Relaxed structures: BiSb5Te6

A uniaxial stress strained BiSb5Te6 along [11-20]. Positive strain is tensile. The atoms and the rest of the lattice relaxed, so that the only stress is the imposed one.

BiSb5Te6 (P3m1), -0.5% uniaxial strain along [11-20], relaxed in PBE+D3(BJ) (VASP):
{"group": "Cm", "cell": {"a": 7.486, "b": 4.295, "c": 23.461, "beta": 90.19}, "sites": [["Bi", "2a", 0.3333, 0, 0.4676], ["Sb", "2a", 0.0001, 0, 0.1249], ["Sb", "2a", 0.1667, 0.5, 0.2899], ["Sb", "2a", 0.1667, 0.5, 0.5381], ["Sb", "2a", 0.3331, 0, 0.7084], ["Sb", "2a", 0.4999, 0.5, 0.8736], ["Te", "2a", 0.0003, 0, 0.3631], ["Te", "2a", 0.1666, 0.5, 0.0527], ["Te", "2a", 0.1666, 0.5, 0.7913], ["Te", "2a", 0.3334, 0, 0.2084], ["Te", "2a", 0.3334, 0, 0.9462], ["Te", "2a", 0.4998, 0.5, 0.6359]]}

BiSb5Te6 (P3m1), +0.5% uniaxial strain along [11-20], relaxed in PBE+D3(BJ) (VASP):
{"group": "Cm", "cell": {"a": 7.468, "b": 4.338, "c": 23.363, "beta": 90.17}, "sites": [["Bi", "2a", 0.1666, 0.5, 0.4675], ["Sb", "2a", 0.0001, 0, 0.1248], ["Sb", "2a", 0.1666, 0.5, 0.7084], ["Sb", "2a", 0.3333, 0, 0.538], ["Sb", "2a", 0.3334, 0, 0.2899], ["Sb", "2a", 0.4999, 0.5, 0.8737], ["Te", "2a", 0.0002, 0, 0.3631], ["Te", "2a", 0.1667, 0.5, 0.9463], ["Te", "2a", 0.1668, 0.5, 0.2084], ["Te", "2a", 0.3333, 0, 0.0526], ["Te", "2a", 0.3333, 0, 0.7914], ["Te", "2a", 0.4998, 0.5, 0.6359]]}

BiSb5Te6 (P3m1), +1% uniaxial strain along [11-20], relaxed in PBE+D3(BJ) (VASP):
{"group": "Cm", "cell": {"a": 7.459, "b": 4.359, "c": 23.315, "beta": 90.35}, "sites": [["Bi", "2a", 0.1664, 0.5, 0.4675], ["Sb", "2a", 0.0002, 0, 0.1247], ["Sb", "2a", 0.1666, 0.5, 0.7084], ["Sb", "2a", 0.3332, 0, 0.538], ["Sb", "2a", 0.3334, 0, 0.2899], ["Sb", "2a", 0.4999, 0.5, 0.8738], ["Te", "2a", 0.0004, 0, 0.3631], ["Te", "2a", 0.1668, 0.5, 0.2084], ["Te", "2a", 0.1668, 0.5, 0.9463], ["Te", "2a", 0.3332, 0, 0.0526], ["Te", "2a", 0.3333, 0, 0.7914], ["Te", "2a", 0.4997, 0.5, 0.6359]]}

BiSb5Te6 (P3m1), +1% uniaxial strain along [11-20], other dimensions held, relaxed in PBE+D3(BJ) (VASP):
{"group": "Cm", "cell": {"a": 7.476, "b": 4.359, "c": 23.41, "beta": 90.0}, "sites": [["Bi", "2a", 0.1673, 0.5, 0.4677], ["Sb", "2a", 0.0008, 0, 0.1249], ["Sb", "2a", 0.1669, 0.5, 0.7085], ["Sb", "2a", 0.333, 0, 0.2898], ["Sb", "2a", 0.3331, 0, 0.5379], ["Sb", "2a", 0.4992, 0.5, 0.8737], ["Te", "2a", 0.0009, 0, 0.6363], ["Te", "2a", 0.1653, 0.5, 0.9459], ["Te", "2a", 0.1668, 0.5, 0.2084], ["Te", "2a", 0.3331, 0, 0.7914], ["Te", "2a", 0.3346, 0, 0.053], ["Te", "2a", 0.499, 0.5, 0.3627]]}
